Computed properties of HfZrGeSe6 (P3m1)

HfZrGeSe6 was derived from HfZrTiO6 (P3m1; itself made from ZrO2 by substitution) by replacing Ti by Sn, then replacing O by Se, then replacing Sn by Ge.

PBEsol: plane-wave DFT (GPAW), gave the structure
PET-OMat-S: machine-learned potential, relaxed for itself

Computing times, on virtual CPUs of a shared Intel Xeon server
Method | k-points | One run
PBEsol (GPAW) | 8×8×3 | 1.7 min on 2 CPUs
LAK (VASP) | 8×8×3 | not given
HSE06 (VASP) | 4×4×2 | not given
PET-OMat-S | n/a | under 1 s on 1 CPU
One run is the wall time to compute the 9-atom cell from scratch, at fixed geometry with those k-points, plus any analysis of its bands, orbitals and charges, which differs between methods.

The cell's proportions changed by 33% as it relaxed. A machine-learned potential finds that this structure, once disturbed, distorts and gains at least 198 meV per atom. The density of states is a broadened average over interpolated bands, and can be 20% or more from the value at the Fermi level itself.

Method | Formation energy (eV/atom) | Volume per atom (Å³) | Density of states at E_F (states/eV per atom)
PBEsol | −0.697 | 21.36 | 0.37
PET-OMat-S | −0.622 | 22.54 | n/a

It has no band gap in PBEsol, and the states at the Fermi level are mainly Se p.

At 0 K, PET-OMat-S finds it unstable, with imaginary vibration at the zone centre (down to 35i cm⁻¹).

The crystal is trigonal (P3m1). Its primitive cell in POSCAR format:
HfZrGeSe6
1.0
4.9266 0 0
-2.4633 4.2666 0
0 0 9.1474
Se Ge Zr Hf
6 1 1 1
Direct
0.6667 0.3333 0.9652
0 0 0.7067
0.3333 0.6667 0.6336
0.6667 0.3333 0.3784
0 0 0.2868
0.3333 0.6667 0.0301
0.3333 0.6667 0.3332
0.6667 0.3333 0.666
0 0 0.9998